Relaxed structures: In2AlAs3

The amount of Hg in In2AlAs3 was varied, by putting it in place of one In atom (site 3 of 3) in cells of 36, 24 and 12 atoms. In each cell the atoms and the lattice relaxed.

In2AlAs3 (C2), relaxed in PBEsol:
{"group": "C2", "cell": {"a": 13.283, "b": 5.942, "c": 8.404, "beta": 108.44}, "sites": [["Al", "4c", 0.169, 0.9172, 0.3383], ["As", "4c", 0.0083, 0.6798, 0.2551], ["As", "4c", 0.1678, 0.1505, 0.0945], ["As", "4c", 0.1732, 0.1695, 0.5755], ["In", "2a", 0, 0.4158, 0], ["In", "2b", 0, 0.4169, 0.5], ["In", "4c", 0.1669, 0.9166, 0.8291]]}

Hg substituting for In (site 3 of 3) in In2AlAs3 (C2), 8.33% Hg, relaxed in r2SCAN:
36
Lattice="4.0002 -2.9882 7.9713 -2.681 5.9438 7.9662 -6.6741 -8.9267 0.0177" pbc="T T T"
As -0.582 -1.904 2.033
Al -5.325 -9.434 2.711
As -3.444 -4.956 3.388
In -1.336 -3.484 3.989
In -1.342 2.475 3.984
As -5.902 -7.918 4.599
Al -4.029 -6.445 5.291
Al -4.023 -0.513 5.271
As -2.13 -7.864 5.932
As -2.094 -1.905 5.944
As -2.113 4.055 5.932
In -0.018 -6.48 6.602
In -6.664 -3.461 6.604
In 0.02 -0.5 6.61
As -4.667 -5.052 7.241
As 2.015 -2.09 7.219
As -4.677 0.889 7.207
In -2.669 -9.428 7.974
In -2.677 -3.473 7.995
In -2.682 2.461 7.963
As -0.698 -5.072 8.734
As -7.366 -2.081 8.74
As -0.681 0.901 8.725
In 1.308 -3.488 9.332
In -5.332 -0.526 9.337
In -5.357 -6.433 9.372
As -3.247 -7.857 10.029
As -3.238 -1.915 10.042
Al -1.312 -6.463 10.687
Al -1.328 -0.506 10.656
As -6.155 -4.948 11.39
As 0.543 -1.979 11.357
Hg -4.007 -3.546 11.965
As -1.882 -4.961 12.561
As -1.913 0.983 12.56
Al -0.043 2.464 13.234

Hg substituting for In (site 3 of 3) in In2AlAs3 (C2), 8.33% Hg, relaxed in PBEsol:
36
Lattice="3.9906 -2.9798 7.9512 -2.6697 5.927 7.9436 -6.6522 -8.9008 0.0149" pbc="T T T"
As -0.582 -1.901 2.024
Al -5.306 -9.408 2.699
As -3.428 -4.942 3.375
In -1.33 -3.475 3.977
In -1.335 2.467 3.974
As -5.882 -7.894 4.585
Al -4.009 -6.427 5.279
Al -4.008 -0.512 5.256
As -2.113 -7.852 5.908
As -2.081 -1.903 5.929
As -2.1 4.042 5.918
In -0.017 -6.462 6.586
In -6.636 -3.452 6.584
In 0.025 -0.5 6.591
As -4.648 -5.035 7.226
As 2.014 -2.081 7.205
As -4.661 0.89 7.189
In -2.671 2.453 7.939
In -2.656 -9.399 7.952
In -2.666 -3.461 7.972
As -0.694 -5.054 8.706
As -7.339 -2.07 8.708
As -0.677 0.9 8.695
In -5.34 -6.415 9.346
In 1.306 -3.478 9.308
In -5.31 -0.525 9.308
As -3.237 -7.836 9.998
As -3.232 -1.921 10.02
Al -1.323 -0.505 10.623
Al -1.305 -6.443 10.659
As 0.548 -1.972 11.326
As -6.117 -4.926 11.357
Hg -3.99 -3.531 11.933
As -1.885 -4.939 12.526
As -1.906 0.98 12.527
Al -0.037 2.458 13.197

Hg substituting for In (site 3 of 3) in In2AlAs3 (C2), 12.5% Hg, relaxed in r2SCAN:
24
Lattice="6.6817 -2.9783 -0.0116 3.9965 2.9817 7.9566 -2.6838 -5.9501 7.9613" pbc="T T T"
Al 1.36 -0.508 2.705
As 3.217 -1.977 3.384
Hg 5.336 -0.551 3.98
As 7.475 -1.962 4.553
Al 2.638 -3.474 5.255
As 4.569 -4.875 5.915
As 4.564 1.084 5.9
In 6.687 -3.459 6.564
As 2.004 -2.078 7.199
In 3.993 -0.487 7.931
In 4.001 -6.44 7.976
As -0.689 -5.048 8.727
As 5.983 -2.067 8.687
In 1.332 -3.481 9.333
In 7.986 -0.479 9.319
As 3.44 -4.871 10.012
As 3.418 1.088 9.983
Al 5.349 -3.46 10.634
As 7.221 -4.935 11.327
In 2.657 -0.494 11.933
As 4.763 -1.97 12.536
Al 6.643 -6.444 13.221
In 3.977 -3.476 14.556
As 6.004 -5.034 15.161

Hg substituting for In (site 3 of 3) in In2AlAs3 (C2), 12.5% Hg, relaxed in PBEsol:
24
Lattice="6.6518 -2.9705 -0.0075 3.9838 2.9744 7.9427 -2.6667 -5.9341 7.9425" pbc="T T T"
Al 1.354 -0.504 2.702
As 3.219 -1.964 3.377
Hg 5.315 -0.541 3.975
As 7.431 -1.95 4.548
Al 2.632 -3.463 5.243
As 4.557 -4.866 5.906
As 4.557 1.069 5.886
In 6.666 -3.45 6.552
As 2.002 -2.07 7.19
In 3.982 -0.481 7.918
In 3.987 -6.419 7.961
As -0.682 -5.03 8.705
As 5.961 -2.061 8.665
In 1.333 -3.471 9.313
In 7.95 -0.478 9.304
As 3.422 -4.872 9.998
As 3.405 1.083 9.963
Al 5.328 -3.452 10.611
As 7.198 -4.924 11.306
In 2.652 -0.493 11.909
As 4.745 -1.966 12.515
Al 6.624 -6.429 13.202
In 3.968 -3.464 14.532
As 5.987 -5.017 15.138

Hg substituting for In (site 3 of 3) in In2AlAs3 (C2), 25% Hg, relaxed in r2SCAN:
12
Lattice="0 -5.9881 0 -6.7175 2.9941 0.0523 2.7498 0 -7.8865" pbc="T T T"
As -1.961 -2.078 -7.117
In 0.056 -0.498 -6.486
As -4.537 1.096 -5.8
Al -2.602 -3.495 -5.189
As -0.756 1.008 -4.496
Hg 1.375 -3.543 -3.943
As -3.211 -1.986 -3.338
Al -1.366 -0.501 -2.645
As 0.569 -1.898 -2.034
In -4.024 -3.493 -1.348
As -2.007 0.916 -0.718
In 0 -3.493 0

Hg substituting for In (site 3 of 3) in In2AlAs3 (C2), 25% Hg, relaxed in PBEsol:
12
Lattice="0 -5.9701 0 -6.6779 2.985 0.028 2.7051 0 -7.8687" pbc="T T T"
As -1.98 -2.068 -7.119
In 0.028 -0.497 -6.486
As -4.547 1.082 -5.803
Al -2.613 -3.486 -5.191
As -0.757 1.013 -4.499
Hg 1.353 -3.537 -3.934
As -3.216 -1.972 -3.342
Al -1.359 -0.501 -2.65
As 0.574 -1.903 -2.038
In -4.001 -3.482 -1.355
As -1.993 0.917 -0.722
In 0 -3.475 0
